Relaxed structures: TiWNbC3

In TiWNbC3, every Ti atom was replaced by Zr, Hf or Ta. Each began in the structure of TiWNbC3, and the atoms and the lattice relaxed within its symmetry.

TiWNbC3 (P3m1), relaxed in r2SCAN (VASP):
{"group": "P3m1", "cell": {"a": 3.104, "c": 7.615}, "sites": [["C", "1a", 0, 0, 0.9931], ["C", "1b", "1/3", "2/3", 0.667], ["C", "1c", "2/3", "1/3", 0.339], ["Nb", "1b", "1/3", "2/3", 0.1669], ["Ti", "1a", 0, 0, 0.5027], ["W", "1c", "2/3", "1/3", 0.8313]]}

TiWNbC3 (P3m1), relaxed in PBEsol (VASP):
{"group": "P3m1", "cell": {"a": 3.083, "c": 7.56}, "sites": [["C", "1a", 0, 0, 0.9936], ["C", "1b", "1/3", "2/3", 0.6661], ["C", "1c", "2/3", "1/3", 0.3396], ["Nb", "1b", "1/3", "2/3", 0.1677], ["Ti", "1a", 0, 0, 0.5026], ["W", "1c", "2/3", "1/3", 0.8304]]}

TiWNbC3 (P3m1), relaxed in MS2 (VASP):
{"group": "P3m1", "cell": {"a": 3.095, "c": 7.594}, "sites": [["C", "1a", 0, 0, 0.9935], ["C", "1b", "1/3", "2/3", 0.6663], ["C", "1c", "2/3", "1/3", 0.3395], ["Nb", "1b", "1/3", "2/3", 0.1665], ["Ti", "1a", 0, 0, 0.5025], ["W", "1c", "2/3", "1/3", 0.8317]]}

TiWNbC3 (P3m1), relaxed in mBEEF (VASP):
{"group": "P3m1", "cell": {"a": 3.085, "c": 7.571}, "sites": [["C", "1a", 0, 0, 0.9931], ["C", "1b", "1/3", "2/3", 0.6672], ["C", "1c", "2/3", "1/3", 0.3391], ["Nb", "1b", "1/3", "2/3", 0.1659], ["Ti", "1a", 0, 0, 0.5026], ["W", "1c", "2/3", "1/3", 0.8321]]}

ZrWNbC3 (P3m1), relaxed in r2SCAN (VASP):
{"group": "P3m1", "cell": {"a": 3.191, "c": 7.794}, "sites": [["C", "1a", 0, 0, 0.9927], ["C", "1b", "1/3", "2/3", 0.6835], ["C", "1c", "2/3", "1/3", 0.3237], ["Nb", "1b", "1/3", "2/3", 0.1577], ["W", "1c", "2/3", "1/3", 0.8396], ["Zr", "1a", 0, 0, 0.503]]}

ZrWNbC3 (P3m1), relaxed in MS2 (VASP):
{"group": "P3m1", "cell": {"a": 3.181, "c": 7.766}, "sites": [["C", "1a", 0, 0, 0.993], ["C", "1b", "1/3", "2/3", 0.683], ["C", "1c", "2/3", "1/3", 0.3238], ["Nb", "1b", "1/3", "2/3", 0.1576], ["W", "1c", "2/3", "1/3", 0.8395], ["Zr", "1a", 0, 0, 0.5031]]}

ZrWNbC3 (P3m1), relaxed in mBEEF (VASP):
{"group": "P3m1", "cell": {"a": 3.174, "c": 7.738}, "sites": [["C", "1a", 0, 0, 0.9924], ["C", "1b", "1/3", "2/3", 0.6837], ["C", "1c", "2/3", "1/3", 0.3237], ["Nb", "1b", "1/3", "2/3", 0.1565], ["W", "1c", "2/3", "1/3", 0.8403], ["Zr", "1a", 0, 0, 0.5034]]}

HfWNbC3 (P3m1), relaxed in MS2 (VASP):
{"group": "P3m1", "cell": {"a": 3.164, "c": 7.718}, "sites": [["C", "1a", 0, 0, 0.993], ["C", "1b", "1/3", "2/3", 0.6782], ["C", "1c", "2/3", "1/3", 0.3284], ["Hf", "1a", 0, 0, 0.5028], ["Nb", "1b", "1/3", "2/3", 0.1585], ["W", "1c", "2/3", "1/3", 0.8391]]}

HfWNbC3 (P3m1), relaxed in mBEEF (VASP):
{"group": "P3m1", "cell": {"a": 3.156, "c": 7.687}, "sites": [["C", "1a", 0, 0, 0.9925], ["C", "1b", "1/3", "2/3", 0.6786], ["C", "1c", "2/3", "1/3", 0.3285], ["Hf", "1a", 0, 0, 0.503], ["Nb", "1b", "1/3", "2/3", 0.1573], ["W", "1c", "2/3", "1/3", 0.84]]}

TaWNbC3 (P3m1), unstable to distortion according to a learned potential, relaxed in r2SCAN (VASP):
{"group": "P3m1", "cell": {"a": 3.139, "c": 7.678}, "sites": [["C", "1a", 0, 0, 0.9929], ["C", "1b", "1/3", "2/3", 0.6709], ["C", "1c", "2/3", "1/3", 0.3359], ["Nb", "1b", "1/3", "2/3", 0.1644], ["Ta", "1a", 0, 0, 0.5018], ["W", "1c", "2/3", "1/3", 0.8341]]}

TaWNbC3 (P3m1), unstable to distortion according to a learned potential, relaxed in PBEsol (VASP):
{"group": "P3m1", "cell": {"a": 3.121, "c": 7.631}, "sites": [["C", "1a", 0, 0, 0.9935], ["C", "1b", "1/3", "2/3", 0.6713], ["C", "1c", "2/3", "1/3", 0.335], ["Nb", "1b", "1/3", "2/3", 0.1646], ["Ta", "1a", 0, 0, 0.5017], ["W", "1c", "2/3", "1/3", 0.834]]}

TaWNbC3 (P3m1), unstable to distortion according to a learned potential, relaxed in MS2 (VASP):
{"group": "P3m1", "cell": {"a": 3.128, "c": 7.65}, "sites": [["C", "1a", 0, 0, 0.9933], ["C", "1b", "1/3", "2/3", 0.6706], ["C", "1c", "2/3", "1/3", 0.3358], ["Nb", "1b", "1/3", "2/3", 0.1646], ["Ta", "1a", 0, 0, 0.5019], ["W", "1c", "2/3", "1/3", 0.8338]]}

TaWNbC3 (P3m1), unstable to distortion according to a learned potential, relaxed in mBEEF (VASP):
{"group": "P3m1", "cell": {"a": 3.116, "c": 7.621}, "sites": [["C", "1a", 0, 0, 0.9928], ["C", "1b", "1/3", "2/3", 0.6709], ["C", "1c", "2/3", "1/3", 0.336], ["Nb", "1b", "1/3", "2/3", 0.1645], ["Ta", "1a", 0, 0, 0.5021], ["W", "1c", "2/3", "1/3", 0.8337]]}

HfWNbC3 (P3m1), held on the lattice of TiWNbC3, relaxed in r2SCAN (VASP):
{"group": "P3m1", "cell": {"a": 3.104, "c": 7.615}, "sites": [["C", "1a", 0, 0, 0.9935], ["C", "1b", "1/3", "2/3", 0.678], ["C", "1c", "2/3", "1/3", 0.3283], ["Hf", "1a", 0, 0, 0.5026], ["Nb", "1b", "1/3", "2/3", 0.1594], ["W", "1c", "2/3", "1/3", 0.8383]]}

HfWNbC3 (P3m1), held on the lattice of TiWNbC3, relaxed in PBEsol (VASP):
{"group": "P3m1", "cell": {"a": 3.083, "c": 7.56}, "sites": [["C", "1a", 0, 0, 0.994], ["C", "1b", "1/3", "2/3", 0.6783], ["C", "1c", "2/3", "1/3", 0.3276], ["Hf", "1a", 0, 0, 0.5024], ["Nb", "1b", "1/3", "2/3", 0.1601], ["W", "1c", "2/3", "1/3", 0.8377]]}

HfWNbC3 (P3m1), held on the lattice of TiWNbC3, relaxed in MS2 (VASP):
{"group": "P3m1", "cell": {"a": 3.095, "c": 7.592}, "sites": [["C", "1a", 0, 0, 0.9939], ["C", "1b", "1/3", "2/3", 0.6775], ["C", "1c", "2/3", "1/3", 0.3284], ["Hf", "1a", 0, 0, 0.5026], ["Nb", "1b", "1/3", "2/3", 0.1598], ["W", "1c", "2/3", "1/3", 0.8378]]}

HfWNbC3 (P3m1), held on the lattice of TiWNbC3, relaxed in mBEEF (VASP):
{"group": "P3m1", "cell": {"a": 3.086, "c": 7.57}, "sites": [["C", "1a", 0, 0, 0.9934], ["C", "1b", "1/3", "2/3", 0.678], ["C", "1c", "2/3", "1/3", 0.3284], ["Hf", "1a", 0, 0, 0.5029], ["Nb", "1b", "1/3", "2/3", 0.159], ["W", "1c", "2/3", "1/3", 0.8383]]}
